Relaxed structures: RbYAl8

Biaxial strain was applied to RbYAl8 in the (010) plane. Positive strain is tensile. Indices refer to the conventional cell of the ordered crystal (C2/m). On the tetragonal axes of the simpler crystal in which Rb and Y aren't told apart, (010) is of the type {100}. The atoms and the rest of the lattice relaxed, so that the only stress is the imposed one.

RbYAl8 (C2/m), +0.5% biaxial strain in the (010) plane, relaxed in LDA (GPAW):
{"group": "C2/m", "cell": {"a": 12.037, "b": 4.331, "c": 8.592, "beta": 111.34}, "sites": [["Al", "4i", 0.1003, 0.5, 0.8234], ["Al", "4i", 0.1279, 0.5, 0.3075], ["Al", "4i", 0.2387, 0, 0.8774], ["Al", "4i", 0.2414, 0.5, 0.6468], ["Rb", "2c", 0, 0, 0.5], ["Y", "2a", 0, 0, 0]]}

RbYAl8 (C2/m), +1% biaxial strain in the (010) plane, relaxed in LDA (GPAW):
{"group": "C2/m", "cell": {"a": 12.097, "b": 4.313, "c": 8.635, "beta": 111.34}, "sites": [["Al", "4i", 0.1006, 0.5, 0.8234], ["Al", "4i", 0.1274, 0.5, 0.3072], ["Al", "4i", 0.2397, 0, 0.8776], ["Al", "4i", 0.241, 0.5, 0.6464], ["Rb", "2c", 0, 0, 0.5], ["Y", "2a", 0, 0, 0]]}

RbYAl8 (C2/m), +1.5% biaxial strain in the (010) plane, relaxed in LDA (GPAW):
{"group": "C2/m", "cell": {"a": 12.157, "b": 4.294, "c": 8.677, "beta": 111.34}, "sites": [["Al", "4i", 0.1009, 0.5, 0.8234], ["Al", "4i", 0.1269, 0.5, 0.3068], ["Al", "4i", 0.2406, 0.5, 0.646], ["Al", "4i", 0.2406, 0, 0.8778], ["Rb", "2c", 0, 0, 0.5], ["Y", "2a", 0, 0, 0]]}

RbYAl8 (C2/m), +1.5% biaxial strain in the (010) plane, other dimensions held, relaxed in LDA (GPAW):
{"group": "C2/m", "cell": {"a": 12.157, "b": 4.35, "c": 8.677, "beta": 111.34}, "sites": [["Al", "4i", 0.1005, 0.5, 0.8241], ["Al", "4i", 0.1282, 0.5, 0.3073], ["Al", "4i", 0.239, 0, 0.8777], ["Al", "4i", 0.2411, 0.5, 0.6475], ["Rb", "2c", 0, 0, 0.5], ["Y", "2a", 0, 0, 0]]}
